Relaxed structures: In8As7Sb

In In8As7Sb, every In atom was replaced by Al or Ga. Each began in the structure of In8As7Sb, and the atoms and the lattice relaxed within its symmetry.

In8As7Sb (I-42m), relaxed in PBEsol (VASP):
{"group": "I-42m", "cell": {"a": 6.15, "c": 24.541}, "sites": [["As", "2a", 0, 0, 0], ["As", "4e", 0, 0, 0.2479], ["As", "8h", 0, 0.5, 0.1272], ["In", "8i", 0.2399, 0.2399, 0.0657], ["In", "8i", 0.245, 0.245, 0.3113], ["Sb", "2b", 0, 0, 0.5]]}

In8As7Sb (I-42m), relaxed in SOGGA (VASP):
{"group": "I-42m", "cell": {"a": 6.127, "c": 24.447}, "sites": [["As", "2a", 0, 0, 0], ["As", "4e", 0, 0, 0.2477], ["As", "8h", 0, 0.5, 0.1272], ["In", "8i", 0.2397, 0.2397, 0.0658], ["In", "8i", 0.2446, 0.2446, 0.3113], ["Sb", "2b", 0, 0, 0.5]]}

Al8As7Sb (I-42m), relaxed in PBEsol (VASP):
{"group": "I-42m", "cell": {"a": 5.744, "c": 22.945}, "sites": [["Al", "8i", 0.2383, 0.2383, 0.0662], ["Al", "8i", 0.2454, 0.2454, 0.3112], ["As", "2a", 0, 0, 0], ["As", "4e", 0, 0, 0.248], ["As", "8h", 0, 0.5, 0.1276], ["Sb", "2b", 0, 0, 0.5]]}

Al8As7Sb (I-42m), relaxed in SOGGA (VASP):
{"group": "I-42m", "cell": {"a": 5.73, "c": 22.885}, "sites": [["Al", "8i", 0.238, 0.238, 0.0663], ["Al", "8i", 0.245, 0.245, 0.3111], ["As", "2a", 0, 0, 0], ["As", "4e", 0, 0, 0.2478], ["As", "8h", 0, 0.5, 0.1276], ["Sb", "2b", 0, 0, 0.5]]}

Ga8As7Sb (I-42m), relaxed in r2SCAN (VASP):
{"group": "I-42m", "cell": {"a": 5.729, "c": 22.876}, "sites": [["As", "2a", 0, 0, 0], ["As", "4e", 0, 0, 0.2481], ["As", "8h", 0, 0.5, 0.1273], ["Ga", "8i", 0.2393, 0.2393, 0.0659], ["Ga", "8i", 0.2453, 0.2453, 0.3113], ["Sb", "2b", 0, 0, 0.5]]}

Ga8As7Sb (I-42m), relaxed in PBEsol (VASP):
{"group": "I-42m", "cell": {"a": 5.722, "c": 22.837}, "sites": [["As", "2a", 0, 0, 0], ["As", "4e", 0, 0, 0.2479], ["As", "8h", 0, 0.5, 0.1272], ["Ga", "8i", 0.2392, 0.2392, 0.0658], ["Ga", "8i", 0.2451, 0.2451, 0.3113], ["Sb", "2b", 0, 0, 0.5]]}

Ga8As7Sb (I-42m), relaxed in SOGGA (VASP):
{"group": "I-42m", "cell": {"a": 5.7, "c": 22.749}, "sites": [["As", "2a", 0, 0, 0], ["As", "4e", 0, 0, 0.2478], ["As", "8h", 0, 0.5, 0.1273], ["Ga", "8i", 0.239, 0.239, 0.0659], ["Ga", "8i", 0.2448, 0.2448, 0.3113], ["Sb", "2b", 0, 0, 0.5]]}

Ga8As7Sb (I-42m), held on the lattice of In8As7Sb, relaxed in r2SCAN (VASP):
{"group": "I-42m", "cell": {"a": 6.17, "c": 24.634}, "sites": [["As", "2a", 0, 0, 0], ["As", "4e", 0, 0, 0.2492], ["As", "8h", 0, 0.5, 0.127], ["Ga", "8i", 0.2408, 0.2408, 0.0654], ["Ga", "8i", 0.2475, 0.2475, 0.3114], ["Sb", "2b", 0, 0, 0.5]]}

Ga8As7Sb (I-42m), held on the lattice of In8As7Sb, relaxed in PBEsol (VASP):
{"group": "I-42m", "cell": {"a": 6.15, "c": 24.541}, "sites": [["As", "2a", 0, 0, 0], ["As", "4e", 0, 0, 0.249], ["As", "8h", 0, 0.5, 0.127], ["Ga", "8i", 0.2406, 0.2406, 0.0654], ["Ga", "8i", 0.247, 0.247, 0.3114], ["Sb", "2b", 0, 0, 0.5]]}

Ga8As7Sb (I-42m), held on the lattice of In8As7Sb, relaxed in SOGGA (VASP):
{"group": "I-42m", "cell": {"a": 6.127, "c": 24.448}, "sites": [["As", "2a", 0, 0, 0], ["As", "4e", 0, 0, 0.249], ["As", "8h", 0, 0.5, 0.127], ["Ga", "8i", 0.2405, 0.2405, 0.0655], ["Ga", "8i", 0.2471, 0.2471, 0.3114], ["Sb", "2b", 0, 0, 0.5]]}
